BaSr2Sb2 (P-3m1)

The starting structure is a calculated one, made by putting other elements into a structure from the Materials Project or the Crystallography Open Database and relaxing it with the learned potential PET-OMat.

Quantum ESPRESSO relaxed the cell in PBEsol, with GBRV 1.5 ultrasoft PBEsol pseudopotentials, cutoffs of 40 Ry for the orbitals and 320 Ry for the density, and Gaussian smearing of 0.02 eV. That geometry also served for G0W0@r2SCAN (VASP).

Computing times, on virtual CPUs of a shared Intel Xeon server
Method | k-points | One run
PBEsol (Quantum ESPRESSO) | 5×5×4 | 3.1 min on 1 CPU
MS2 (GPAW) | 5×5×4 | not given
G0W0@r2SCAN (VASP) | 4×4×3 | not given
evGW@r2SCAN (VASP) | 3×3×2 | not given
One run is the wall time to compute the 5-atom cell from scratch, at fixed geometry with those k-points, plus any analysis of its bands, orbitals and charges, which differs between methods.

The G0W0@r2SCAN k-mesh misses a band edge, which was reached by a step of 0.22 eV along the PBEsol bands. Spin-orbit coupling is left out of the gap, though the crystal holds Sb. A mobility here is the drift mobility that phonons alone allow, with no impurities, defects or alloy disorder; a Hall mobility can be 0.6 to 2 times that. It is from the Boltzmann equation at the PBEsol geometry, with bands fitted to a separate HSE06 run and spin–orbit coupling added. The phonons and couplings are PBEsol's, as the program for them takes no meta-GGA. The phonons are adjusted to match the speeds of sound and zone-centre vibrations of PBEsol (Quantum ESPRESSO), and PBEsol's permittivity is lowered by a rule tuned to measured ones. In tests with r2SCAN the mobility was 0.7 to 1.2 times the highest measured one for the purest crystals (Si, Ge, GaAs and InP). Across 33 crystals this ratio was typically 1.3, as it was with PBEsol, and between 0.8 and 5 in four cases out of five. A change of under about 10% can be numerical.

The crystal is trigonal (P-3m1). Its primitive cell in fractional coordinates:
a, b, c = 5.634, 5.634, 7.092 Å; α, β, γ = 90°, 90°, 120°
Sr 0.3333 0.6667 0.3152
Sr 0.6667 0.3333 0.6848
Sb 0.3333 0.6667 0.7824
Sb 0.6667 0.3333 0.2176
Ba 0 0 0

Method | Band gap (eV) | Formation energy (eV/atom) | Volume per atom (Å³) | Electron mobility at 300 K (mean over directions), in cm²/(V s)
PBEsol | 0.39 | −1.042 | 38.99 | 72.9
G0W0@r2SCAN | 1.20 | n/a | n/a | n/a

In PBEsol the gap is indirect; the valence edge is mainly Sb p; the conduction edge is mainly Sr d and Ba d. evGW@r2SCAN tends to overestimate gaps. The self-consistent evGW@r2SCAN in the program VASP gives a band gap of 1.30 eV. The hybrid HSE06 in the program VASP has no result, as it relaxes the crystal to another structure. The hybrid r2SCAN0 in the program VASP has no result, as it relaxes the crystal to another structure.

At 0 K, PBEsol finds no imaginary vibration at the zone centre.